Relaxed structures from a DFT study of interstitial Mg in CdSe (P63mc)

They can include metastable forms and reference structures, such as a clean host or a free molecule. Learned potentials proposed many of the starting structures, and made any amorphous part.

A periodic cell (Cd24MgSe24, charge +2), relaxed in r2SCAN+rVV10:
49
Lattice="8.6326 0 -7.0431 -4.3163 7.476 -7.0431 4.3163 7.476 7.0431" pbc="T T T"
Mg 4.318 7.486 -9.501
Se 4.299 5.122 -8.05
Se 6.351 8.632 -8.057
Se 2.275 8.661 -8.058
Cd 2.045 6.183 -7.008
Cd 6.562 6.154 -7.004
Cd 4.321 10.073 -7.007
Se 4.117 2.631 -4.537
Se 8.635 9.73 -4.539
Se 0.23 10.086 -4.535
Se 6.513 6.155 -4.399
Se 2.089 6.26 -4.403
Se 4.393 10.041 -4.402
Se 8.66 2.358 -4.306
Se -2.27 6.285 -4.312
Se 6.604 13.796 -4.308
Cd 6.198 1.445 -3.696
Cd -1.834 8.869 -3.688
Cd 8.629 12.12 -3.679
Cd 8.681 4.92 -3.496
Cd -0.058 4.996 -3.498
Cd 4.278 5.076 -3.545
Cd 6.443 8.642 -3.542
Cd 2.279 8.735 -3.546
Cd 4.376 12.536 -3.495
Se 2.184 1.212 -0.872
Se 0.034 4.915 -0.863
Se 4.36 4.993 -0.92
Se 8.656 5.042 -0.862
Se 2.135 8.664 -0.923
Se 6.432 8.752 -0.919
Se 10.791 8.752 -0.869
Se -0.048 12.443 -0.876
Se 4.24 12.443 -0.863
Cd 4.344 2.5 -0.13
Cd -0.012 9.928 -0.136
Cd 8.596 9.986 -0.136
Cd 0.031 2.438 0.043
Cd 2.186 6.186 -0.012
Cd 6.481 6.272 -0.01
Cd 10.8 6.273 0.046
Cd 4.258 9.942 -0.01
Cd 2.097 13.684 0.039
Se 2.176 6.162 2.627
Se 6.548 6.281 2.628
Se 4.259 10.004 2.629
Cd 4.392 5.069 3.52
Cd 2.208 8.633 3.525
Cd 6.387 8.744 3.524

A periodic cell (Cd24MgSe24, charge +2), relaxed in r2SCAN+rVV10:
49
Lattice="8.6326 0 -7.0431 -4.3163 7.476 -7.0431 4.3163 7.476 7.0431" pbc="T T T"
Cd 4.297 4.983 -10.473
Cd 6.481 8.728 -10.536
Se 2.181 8.955 -8.024
Se 6.445 8.667 -7.901
Se 4.18 4.903 -7.781
Cd 2.086 6.546 -7.222
Cd 6.397 6.196 -6.992
Cd 8.576 9.93 -7.011
Cd 4.391 10.031 -7.009
Cd 6.547 13.627 -7.002
Mg 2.266 3.748 -5.865
Se 4.265 2.561 -4.505
Se 2.188 6.109 -4.52
Se 8.688 2.552 -4.41
Se 6.567 6.273 -4.36
Se 0.013 9.931 -4.41
Se 4.384 9.926 -4.365
Se 8.722 9.993 -4.364
Se 6.482 13.726 -4.355
Se -2.198 6.229 -4.342
Cd 6.55 1.291 -3.62
Cd 2.187 8.715 -3.614
Cd -0.049 5.045 -3.458
Cd 8.73 5.028 -3.488
Cd 4.449 5.055 -3.466
Cd 6.572 8.749 -3.463
Cd 0.055 12.41 -3.495
Cd 4.364 12.414 -3.476
Se 2.013 8.598 -0.975
Se 11.052 8.603 -0.986
Se -0.067 4.961 -0.854
Se 4.332 5.043 -0.864
Se 8.663 5.034 -0.854
Se 0.057 12.398 -0.86
Se 2.243 1.168 -0.847
Se 6.531 8.814 -0.777
Se 4.397 12.381 -0.79
Cd 8.961 9.779 -0.158
Cd 4.112 9.784 -0.141
Cd 0.137 2.491 0.009
Cd 4.296 2.562 0.009
Cd 2.113 6.15 0.011
Cd 6.505 6.256 0.03
Cd 2.186 13.629 0.066
Se 4.521 10.042 2.536
Se 2.259 6.23 2.632
Se 6.531 6.164 2.666
Cd 2.263 8.723 3.415
Cd 6.548 8.596 3.592

A periodic cell (Cd24MgSe24, charge +2), relaxed in r2SCAN+rVV10:
49
Lattice="8.6326 0 -7.0431 -4.3163 7.476 -7.0431 4.3163 7.476 7.0431" pbc="T T T"
Mg 6.463 11.219 -9.303
Se 6.443 8.859 -8.047
Se 4.25 5.032 -7.946
Se 2.054 8.707 -7.9
Cd 6.431 6.241 -7.165
Cd 8.608 2.549 -6.984
Cd 4.3 2.555 -7.035
Cd 2.075 6.211 -7.034
Cd 4.176 9.9 -6.98
Cd -0.081 9.951 -6.984
Se -2.18 6.013 -4.513
Se 6.269 6.384 -4.52
Se 4.363 2.563 -4.397
Se 2.089 6.285 -4.396
Se 8.639 9.92 -4.38
Se 4.232 10.01 -4.381
Se 6.515 13.787 -4.375
Se 8.724 2.585 -4.304
Se -0.115 10.043 -4.297
Cd 8.356 5.174 -3.685
Cd -2.18 8.422 -3.711
Cd 2.212 1.348 -3.503
Cd 6.512 1.337 -3.492
Cd 0.036 4.921 -3.508
Cd 4.223 5.025 -3.507
Cd 10.807 8.676 -3.49
Cd 2.081 8.754 -3.483
Cd 6.416 8.825 -3.512
Cd 8.575 12.405 -3.524
Cd 4.405 12.476 -3.509
Se 8.735 4.91 -0.988
Se -0.15 12.383 -0.993
Se 2.084 1.234 -0.852
Se -0.005 5.029 -0.857
Se 4.331 4.953 -0.857
Se 6.502 8.735 -0.894
Se 10.782 8.79 -0.85
Se 4.268 12.398 -0.891
Se 2.174 8.662 -0.846
Cd 6.48 6.244 -0.095
Cd 2.125 13.671 -0.111
Cd 4.327 9.919 0.018
Cd 2.187 6.185 0.068
Cd 10.766 6.358 0.069
Cd 0.082 9.901 0.066
Se 6.684 6.36 2.541
Se 4.312 9.918 2.655
Se 2.159 6.124 2.755
Cd 4.6 5.157 3.356

A periodic cell (Cd48MgSe48, charge +2), relaxed in r2SCAN+rVV10:
97
Lattice="0 0 14.0861 12.9489 7.476 0 0 14.9521 0" pbc="T T T"
Cd 0.005 2.468 0.039
Cd 2.145 13.705 0.035
Cd 10.806 21.187 0.037
Se 0.003 9.722 2.528
Se 8.426 10.086 2.528
Se 4.527 17.556 2.529
Se 2.163 6.153 2.605
Se 6.537 6.26 2.605
Se 4.257 9.995 2.606
Se 10.795 13.626 2.607
Se 6.414 13.738 2.606
Se 8.7 17.475 2.606
Se 0.012 2.34 2.746
Se 2.036 13.764 2.741
Se 10.917 21.253 2.744
Cd 10.497 8.903 3.367
Cd 2.472 16.349 3.376
Cd 12.945 19.58 3.378
Cd 0.006 4.924 3.504
Cd 4.375 5.061 3.515
Cd 2.205 8.623 3.515
Cd 6.376 8.723 3.514
Cd 4.274 12.476 3.502
Cd 8.577 12.545 3.516
Cd 10.748 16.098 3.514
Cd 6.583 16.2 3.516
Cd 8.68 19.96 3.499
Mg 12.945 7.474 4.611
Se 4.271 4.958 6.145
Se 10.904 8.649 6.052
Se 6.506 8.685 6.145
Se 2.159 8.758 6.146
Se 4.349 12.428 6.136
Se 8.671 12.436 6.146
Se 12.947 12.49 6.136
Se 2.036 16.114 6.057
Se 6.437 16.162 6.146
Se 10.779 16.231 6.146
Se 8.59 19.906 6.133
Se 12.939 20.064 6.057
Cd 6.435 6.193 7.036
Cd 2.148 6.265 7.036
Cd 4.354 9.941 7.036
Cd 8.658 9.944 7.002
Cd 6.504 13.669 7.037
Cd 10.797 13.739 7.037
Cd 4.282 17.416 7
Cd 8.588 17.421 7.037
Cd 12.943 17.47 7.002
Cd 10.674 6.165 7.117
Cd 12.946 10.077 7.119
Cd 2.256 13.627 7.12
Se 8.66 9.945 9.635
Se 4.285 17.419 9.633
Se 12.947 17.469 9.635
Se 0 2.478 9.721
Se 2.141 6.222 9.665
Se 6.481 6.209 9.665
Se 4.322 9.974 9.665
Se 2.151 13.698 9.721
Se 6.463 13.685 9.666
Se 10.807 13.697 9.666
Se 8.624 17.452 9.666
Se 10.791 21.18 9.719
Cd 4.307 4.974 10.502
Cd 2.158 8.721 10.503
Cd 6.477 8.709 10.502
Cd 8.638 12.453 10.502
Cd 6.467 16.186 10.502
Cd 10.785 16.197 10.503
Cd 0 4.985 10.584
Cd 10.785 8.719 10.597
Cd 4.322 12.446 10.585
Cd 2.161 16.191 10.596
Cd 8.621 19.925 10.585
Cd 12.943 19.924 10.595
Se 4.327 5 13.145
Se 2.173 8.695 13.146
Se 6.45 8.713 13.145
Se 8.624 12.479 13.145
Se 6.501 16.19 13.145
Se 10.775 16.171 13.146
Se 0.002 4.943 13.233
Se 10.792 8.719 13.246
Se 4.289 12.47 13.233
Se 2.161 16.189 13.245
Se 8.662 19.948 13.234
Se 12.947 19.93 13.244
Cd 2.167 6.216 14.04
Cd 6.477 6.234 14.039
Cd 0 9.915 13.951
Cd 4.307 9.958 14.04
Cd 8.593 9.988 13.95
Cd 6.473 13.711 14.041
Cd 10.786 13.692 14.041
Cd 8.644 17.436 14.041
Cd 4.359 17.461 13.953

A periodic cell (Cd48MgSe48, charge +2), relaxed in r2SCAN+rVV10:
97
Lattice="0 0 14.0861 12.9489 7.476 0 0 14.9521 0" pbc="T T T"
Cd 10.789 6.355 0.084
Cd 0.109 9.89 0.082
Cd 8.515 17.368 0.079
Se 2.169 6.241 2.621
Se 6.505 6.211 2.593
Se 4.31 9.951 2.623
Se 8.651 9.966 2.623
Se 12.935 9.966 2.622
Se 2.13 13.687 2.594
Se 6.467 13.717 2.622
Se 10.792 13.736 2.593
Se 4.324 17.428 2.621
Se 8.637 17.443 2.677
Se 12.945 17.442 2.68
Se 10.794 21.174 2.682
Cd 2.151 1.242 3.462
Cd 0.005 4.989 3.461
Cd 4.323 4.975 3.46
Cd 2.17 8.712 3.54
Cd 6.484 8.719 3.461
Cd 10.793 8.732 3.542
Cd 4.311 12.451 3.462
Cd 8.63 12.465 3.461
Cd 6.463 16.189 3.54
Cd 8.63 4.983 3.553
Cd 0.006 12.457 3.556
Cd 10.789 16.189 3.554
Se 2.171 1.267 6.104
Se 0.018 4.966 6.103
Se 4.298 4.983 6.103
Se 6.47 8.745 6.104
Se 8.622 12.442 6.103
Se 4.342 12.457 6.104
Se 8.639 4.986 6.2
Se 2.137 8.737 6.186
Se 10.795 8.694 6.188
Se 0.006 12.46 6.203
Se 6.502 16.213 6.185
Se 10.794 16.199 6.201
Cd 6.441 6.254 6.914
Cd 2.203 13.729 6.92
Cd 10.795 13.66 6.913
Cd 0.013 2.487 6.998
Cd 4.321 2.503 6.995
Cd 2.154 6.226 6.996
Cd 4.319 9.978 6.997
Cd 8.63 9.963 6.998
Cd 6.487 13.702 6.996
Cd 8.646 17.452 7.07
Cd 12.943 17.45 7.074
Cd 10.798 21.171 7.077
Se 0.009 2.432 9.649
Se 4.376 2.529 9.646
Se 2.111 6.262 9.647
Se 6.293 6.347 9.579
Se 8.64 9.907 9.649
Se 4.268 10.002 9.649
Se 10.798 13.484 9.578
Se 6.536 13.739 9.648
Se 2.359 13.819 9.583
Se 8.743 17.51 9.772
Se 12.848 17.507 9.776
Se 10.804 21.062 9.776
Cd 8.372 5.151 10.397
Cd 0.285 12.617 10.403
Cd 10.792 15.885 10.387
Cd 2.126 8.744 10.539
Cd 10.799 8.682 10.542
Cd 6.516 16.224 10.534
Cd 2.216 1.33 10.556
Cd 0.051 4.903 10.555
Cd 4.233 4.994 10.552
Cd 6.431 8.809 10.557
Cd 8.594 12.379 10.555
Cd 4.42 12.464 10.557
Mg 10.797 18.686 11.787
Se 10.788 16.323 13.097
Se 8.749 19.863 13.102
Se 12.835 19.862 13.107
Se 2.114 1.226 13.187
Se 4.352 4.95 13.185
Se 0.009 5.025 13.187
Se 2.197 8.694 13.175
Se 6.519 8.702 13.188
Se 10.791 8.761 13.177
Se 4.281 12.424 13.188
Se 8.623 12.499 13.188
Se 6.431 16.169 13.171
Cd 6.494 6.214 14.049
Cd 2.141 13.691 14.05
Cd 10.79 13.721 14.048
Cd 2.203 6.208 14.079
Cd 4.352 9.931 14.081
Cd 8.643 10.008 14.082
Cd 12.941 10.01 14.08
Cd 6.43 13.685 14.081
Cd 4.28 17.411 14.079

A periodic cell (Cd48MgSe48, charge +2), relaxed in r2SCAN+rVV10:
97
Lattice="0 0 14.0861 12.9489 7.476 0 0 14.9521 0" pbc="T T T"
Cd -0.001 2.485 0.025
Cd 2.155 6.235 0.033
Cd 6.479 6.232 0.029
Cd 2.16 13.692 0.021
Cd 10.779 13.709 0.016
Cd 4.325 17.439 0.032
Se 4.333 9.98 2.576
Se 8.61 9.963 2.578
Se 6.477 13.679 2.576
Se 8.656 17.449 2.578
Se 12.931 17.459 2.576
Se 10.777 21.158 2.579
Se 0.001 2.487 2.673
Se 2.15 6.229 2.681
Se 6.437 6.207 2.673
Se 2.154 13.727 2.667
Se 10.804 13.69 2.661
Se 4.318 17.438 2.681
Cd 10.753 8.696 3.396
Cd 2.155 8.769 3.391
Cd 6.518 16.17 3.39
Cd 6.467 8.72 3.473
Cd 8.623 12.443 3.471
Cd 12.946 12.45 3.549
Cd 4.321 12.456 3.473
Cd 10.794 16.201 3.474
Cd 8.627 19.927 3.475
Cd 12.934 19.935 3.474
Cd 2.158 1.252 3.555
Cd 4.289 4.97 3.565
Se 6.687 16.071 6.049
Se 8.561 4.95 6.125
Se 10.6 8.609 6.054
Se 6.418 8.676 6.124
Se 2.159 8.956 6.05
Se 8.678 12.415 6.121
Se 4.309 12.518 6.124
Se 10.849 16.159 6.124
Se 12.935 20.001 6.124
Se 0.095 4.915 6.247
Se 2.161 1.369 6.256
Se 4.175 4.902 6.273
Cd 2.118 6.562 6.877
Cd 12.674 9.801 6.899
Cd 4.61 17.255 6.879
Cd 6.409 6.193 7.02
Cd 8.537 9.949 7.027
Cd 4.365 10.046 7.027
Cd 6.52 13.616 7.027
Cd 2.15 13.747 7.016
Cd 10.816 13.673 7.015
Cd 8.735 17.439 7.025
Cd 12.904 17.531 7.024
Cd 10.722 21.102 7.025
Mg 2.203 3.747 8.197
Se 0.131 2.561 9.576
Se 4.217 2.554 9.574
Se 2.16 6.1 9.571
Se 2.16 13.66 9.649
Se 10.755 13.725 9.649
Se 6.513 6.249 9.653
Se 4.339 9.927 9.659
Se 8.67 9.995 9.659
Se 6.437 13.718 9.659
Se 12.946 17.401 9.656
Se 8.612 17.479 9.658
Se 10.835 21.192 9.657
Cd 2.168 8.718 10.52
Cd 10.811 8.727 10.514
Cd 8.601 12.49 10.549
Cd 6.486 16.201 10.526
Cd 10.752 16.209 10.548
Cd 4.419 5.043 10.641
Cd 8.668 5.021 10.556
Cd 6.528 8.731 10.555
Cd 0.014 12.413 10.55
Cd 4.307 12.416 10.551
Cd 12.852 12.521 10.635
Cd 2.172 16.077 10.635
Se 10.82 8.734 13.146
Se -0.001 4.981 13.242
Se 4.312 4.982 13.247
Se 8.621 5 13.184
Se 2.16 8.69 13.152
Se 6.485 8.703 13.184
Se 0.016 12.46 13.18
Se 4.301 12.458 13.18
Se 8.64 12.468 13.179
Se 2.164 16.194 13.243
Se 6.454 16.212 13.156
Se 10.785 16.182 13.177
Cd 4.324 9.96 14.018
Cd 8.641 9.969 14.02
Cd 6.469 13.702 14.019
Cd 12.947 17.437 14.018
Cd 8.636 17.452 14.02
Cd 10.799 21.182 14.02

A periodic cell (Cd24MgSe24, charge +2), relaxed in r2SCAN+rVV10:
49
Lattice="8.6326 0 -7.0431 -4.3163 7.476 -7.0431 4.3163 7.476 7.0431" pbc="T T T"
Cd 4.367 4.987 -10.536
Se 2.207 8.683 -8.071
Se 6.592 8.682 -8.017
Se 4.392 4.948 -7.9
Cd 4.508 10.012 -7.273
Cd 2.149 6.038 -7.233
Cd 6.531 6.226 -7.052
Cd 6.53 13.691 -7.081
Cd 8.568 10.011 -6.891
Mg 2.226 8.715 -5.602
Se 0.183 9.904 -4.487
Se 4.204 9.878 -4.451
Se 4.309 2.527 -4.406
Se 8.727 2.519 -4.426
Se -2.127 6.207 -4.425
Se 6.529 6.241 -4.427
Se 2.185 6.405 -4.446
Se 6.511 13.648 -4.423
Se 8.606 9.961 -4.285
Cd 6.52 1.245 -3.856
Cd 4.362 5.039 -3.613
Cd -2.077 8.695 -3.633
Cd 4.319 12.446 -3.62
Cd 2.192 1.223 -3.513
Cd 0.043 5.042 -3.534
Cd 8.659 4.993 -3.505
Cd 6.441 8.694 -3.516
Cd 0.076 12.435 -3.527
Cd 2.093 8.774 -2.86
Se 4.315 5.038 -0.96
Se 4.276 12.382 -0.965
Se 2.14 1.176 -0.873
Se 0.036 4.989 -0.907
Se 8.635 5.027 -0.868
Se 6.471 8.71 -0.891
Se 10.816 8.707 -0.868
Se 0.023 12.402 -0.9
Se 2.184 8.699 -0.381
Cd 4.246 2.542 -0.288
Cd 0.01 2.506 -0.042
Cd 6.459 6.236 -0.005
Cd 8.643 9.915 -0.021
Cd 2.161 13.639 -0.007
Cd 2.162 6.089 0.126
Cd 4.444 9.995 0.129
Se 6.495 6.232 2.619
Se 2.219 6.195 2.736
Se 4.373 10.014 2.74
Cd 2.192 8.728 3.524

A periodic cell (Cd24MgSe24, charge +2), relaxed in HSE06:
49
Lattice="8.6326 0 -7.0431 -4.3163 7.476 -7.0431 4.3163 7.476 7.0431" pbc="T T T"
Mg 4.318 7.486 -9.501
Se 4.299 5.122 -8.05
Se 6.351 8.632 -8.057
Se 2.275 8.661 -8.058
Cd 2.045 6.183 -7.008
Cd 6.562 6.154 -7.004
Cd 4.321 10.073 -7.007
Se 4.117 2.631 -4.537
Se 8.635 9.73 -4.539
Se 0.23 10.086 -4.535
Se 6.513 6.155 -4.399
Se 2.089 6.26 -4.403
Se 4.393 10.041 -4.402
Se 8.66 2.358 -4.306
Se -2.27 6.285 -4.312
Se 6.604 13.796 -4.308
Cd 6.198 1.445 -3.696
Cd -1.834 8.869 -3.688
Cd 8.629 12.12 -3.679
Cd 8.681 4.92 -3.496
Cd -0.058 4.996 -3.498
Cd 4.278 5.076 -3.545
Cd 6.443 8.642 -3.542
Cd 2.279 8.735 -3.546
Cd 4.376 12.536 -3.495
Se 2.184 1.212 -0.872
Se 0.034 4.915 -0.863
Se 4.36 4.993 -0.92
Se 8.656 5.042 -0.862
Se 2.135 8.664 -0.923
Se 6.432 8.752 -0.919
Se 10.791 8.752 -0.869
Se -0.048 12.443 -0.876
Se 4.24 12.443 -0.863
Cd 4.344 2.5 -0.13
Cd -0.012 9.928 -0.136
Cd 8.596 9.986 -0.136
Cd 0.031 2.438 0.043
Cd 2.186 6.186 -0.012
Cd 6.481 6.272 -0.01
Cd 10.8 6.273 0.046
Cd 4.258 9.942 -0.01
Cd 2.097 13.684 0.039
Se 2.176 6.162 2.627
Se 6.548 6.281 2.628
Se 4.259 10.004 2.629
Cd 4.392 5.069 3.52
Cd 2.208 8.633 3.525
Cd 6.387 8.744 3.524

A periodic cell (Cd24MgSe24, charge +1, net moment 1 μB), relaxed in HSE06:
49
Lattice="8.6326 0 -7.0431 -4.3163 7.476 -7.0431 4.3163 7.476 7.0431" pbc="T T T"
Mg 4.317 7.485 -9.499
Se 6.35 8.63 -8.05
Se 4.298 5.118 -8.043
Se 2.273 8.662 -8.049
Cd 2.05 6.187 -7.009
Cd 6.555 6.155 -7.004
Cd 4.321 10.067 -7.008
Se 4.132 2.624 -4.532
Se 8.635 9.749 -4.531
Se 0.218 10.078 -4.527
Se 6.509 6.162 -4.399
Se 2.094 6.259 -4.404
Se 4.39 10.036 -4.403
Se 8.66 2.366 -4.313
Se -2.258 6.281 -4.32
Se 6.595 13.791 -4.313
Cd 6.21 1.438 -3.689
Cd -1.848 8.864 -3.681
Cd 8.63 12.136 -3.673
Cd 8.678 4.924 -3.498
Cd -0.053 4.994 -3.499
Cd 4.279 5.072 -3.548
Cd 6.447 8.647 -3.544
Cd 2.274 8.735 -3.547
Cd 4.372 12.532 -3.498
Se 2.182 1.216 -0.876
Se 0.031 4.921 -0.864
Se 4.355 4.995 -0.923
Se 8.653 5.035 -0.863
Se 2.138 8.671 -0.923
Se 6.433 8.747 -0.921
Se 10.79 8.746 -0.873
Se -0.041 12.441 -0.88
Se 4.246 12.444 -0.865
Cd 4.339 2.503 -0.124
Cd -0.014 9.928 -0.131
Cd 8.597 9.983 -0.131
Cd 0.026 2.442 0.039
Cd 2.183 6.19 -0.015
Cd 6.48 6.268 -0.012
Cd 10.8 6.268 0.044
Cd 4.263 9.945 -0.01
Cd 2.101 13.689 0.034
Se 2.18 6.165 2.624
Se 6.543 6.28 2.627
Se 4.262 9.997 2.628
Cd 4.39 5.064 3.518
Cd 2.202 8.637 3.524
Cd 6.395 8.745 3.521

A periodic cell (Cd24MgSe24, charge +2), relaxed in DD-RSH-CAM:
49
Lattice="8.6326 0 -7.0431 -4.3163 7.476 -7.0431 4.3163 7.476 7.0431" pbc="T T T"
Mg 4.317 7.484 -9.505
Se 4.298 5.132 -8.065
Se 6.341 8.625 -8.069
Se 2.286 8.655 -8.069
Cd 2.047 6.18 -7.01
Cd 6.561 6.154 -7.006
Cd 4.32 10.072 -7.008
Se 4.12 2.632 -4.538
Se 8.633 9.733 -4.539
Se 0.229 10.085 -4.536
Se 6.508 6.151 -4.402
Se 2.088 6.267 -4.406
Se 4.399 10.037 -4.406
Se 8.661 2.355 -4.299
Se -2.272 6.289 -4.304
Se 6.606 13.8 -4.301
Cd 6.195 1.449 -3.702
Cd -1.83 8.873 -3.697
Cd 8.629 12.118 -3.691
Cd 8.68 4.921 -3.492
Cd -0.056 4.997 -3.495
Cd 4.272 5.077 -3.544
Cd 6.447 8.637 -3.542
Cd 2.28 8.741 -3.545
Cd 4.376 12.531 -3.492
Se 2.187 1.213 -0.867
Se 0.033 4.916 -0.858
Se 4.36 4.993 -0.921
Se 8.655 5.041 -0.856
Se 2.135 8.662 -0.924
Se 6.43 8.753 -0.92
Se 10.788 8.756 -0.867
Se -0.047 12.438 -0.872
Se 4.24 12.444 -0.858
Cd 4.353 2.499 -0.134
Cd -0.019 9.92 -0.139
Cd 8.592 9.995 -0.138
Cd 0.032 2.439 0.046
Cd 2.186 6.184 -0.009
Cd 6.48 6.273 -0.007
Cd 10.8 6.275 0.047
Cd 4.255 9.943 -0.007
Cd 2.097 13.683 0.043
Se 2.183 6.157 2.632
Se 6.55 6.288 2.634
Se 4.252 10.002 2.633
Cd 4.399 5.066 3.522
Cd 2.202 8.63 3.525
Cd 6.386 8.75 3.525

A periodic cell (Cd24MgSe24, charge +1, net moment 1 μB), relaxed in DD-RSH-CAM:
49
Lattice="8.6326 0 -7.0431 -4.3163 7.476 -7.0431 4.3163 7.476 7.0431" pbc="T T T"
Mg 4.316 7.484 -9.498
Se 6.344 8.627 -8.057
Se 2.278 8.659 -8.055
Se 4.298 5.125 -8.049
Cd 2.05 6.186 -7.008
Cd 6.556 6.156 -7.004
Cd 4.321 10.067 -7.008
Cd 6.485 13.744 -6.993
Se 4.123 2.629 -4.537
Se 8.635 9.739 -4.536
Se 0.227 10.083 -4.532
Se 6.51 6.159 -4.398
Se 2.091 6.26 -4.402
Se 4.392 10.038 -4.401
Se 8.66 2.356 -4.305
Se -2.266 6.285 -4.313
Se 6.604 13.796 -4.305
Cd 6.203 1.442 -3.692
Cd -1.841 8.868 -3.684
Cd 8.63 12.129 -3.676
Cd 8.678 4.919 -3.499
Cd -0.057 4.996 -3.5
Cd 4.277 5.073 -3.548
Cd 6.447 8.645 -3.544
Cd 2.276 8.736 -3.547
Cd 4.377 12.535 -3.499
Se 2.183 1.216 -0.873
Se 0.031 4.919 -0.864
Se 4.356 4.993 -0.923
Se 8.655 5.037 -0.863
Se 2.136 8.672 -0.922
Se 6.434 8.748 -0.92
Se 10.79 8.746 -0.87
Se -0.041 12.44 -0.876
Se 4.244 12.445 -0.866
Cd 4.348 2.498 -0.129
Cd -0.022 9.923 -0.136
Cd 8.598 9.993 -0.135
Cd 0.027 2.441 0.045
Cd 2.183 6.19 -0.015
Cd 6.48 6.269 -0.012
Cd 4.263 9.945 -0.011
Cd 2.1 13.689 0.04
Se 2.179 6.162 2.624
Se 6.545 6.28 2.627
Se 4.26 9.998 2.629
Cd 4.391 5.065 3.52
Cd 2.201 8.635 3.525
Cd 6.394 8.746 3.523
